Crystal record: TlBO3 (R-3c)

This crystal was modelled from InBO3 (R-3c) by replacing In by Tl.

Method
We optimised the atoms and lattice with plane-wave r2SCAN in VASP, keeping the symmetry. We then ran the hybrid PBE0@PBE (GPAW) on the result. For comparison we relaxed it with PBEsol (Quantum ESPRESSO) and the machine-learned potential MACE-MPA-0.

Computing times, on virtual CPUs of a shared Intel Xeon server
Method | k-points | One run
r2SCAN (VASP) | 6×6×6 | not given
r2SCAN (GPAW) | 6×6×6 | 5.6 min on 8 CPUs
PBEsol (Quantum ESPRESSO) | 6×6×6 | not given
mBJ (VASP) | 6×6×6 | not given
PBE0@PBE (GPAW) | 4×4×4 | 5.4 min on 4 CPUs
MACE-MPA-0 | n/a | under 1 s on 1 CPU
One run is the wall time to compute the 10-atom cell from scratch, at fixed geometry with those k-points, plus any analysis of its bands, orbitals and charges, which differs between methods.

Spin-orbit coupling is left out of the properties listed below, though the crystal holds Tl.

Structure
data_TlBO3
_symmetry_space_group_name_H-M 'R-3c'
_symmetry_Int_Tables_number 167
_cell_length_a 4.981
_cell_length_b 4.981
_cell_length_c 16.141
_cell_angle_alpha 90
_cell_angle_beta 90
_cell_angle_gamma 120
loop_
_atom_site_label
_atom_site_fract_x
_atom_site_fract_y
_atom_site_fract_z
B1 0 0 0.25
O1 0 0.2768 0.25
Tl1 0 0 0

Tl has 6 O at 2.26 Å; B has 3 O at 1.38 Å.

Properties
Band gap (eV): r2SCAN gives 1.18, PBE0@PBE gives 2.95, PBEsol gives 0.74
Formation energy (eV/atom): r2SCAN gives −1.732, PBEsol gives −1.589, MACE-MPA-0 gives −1.705
Volume per atom (Å³): r2SCAN gives 11.56, PBEsol gives 11.53, MACE-MPA-0 gives 12.07
Bulk modulus (GPa): MACE-MPA-0 gives 106
Harmonic-mean electron mass (m_e): r2SCAN gives 0.341, PBEsol gives 0.325
Harmonic-mean hole mass (m_e): r2SCAN gives 1.38, PBEsol gives 1.39

In r2SCAN the gap is indirect; the valence edge is mainly O p; the conduction edge is mainly Tl s and O s.

Stability
At 0 K, MACE-MPA-0 finds no imaginary vibration in a supercell of 80 atoms.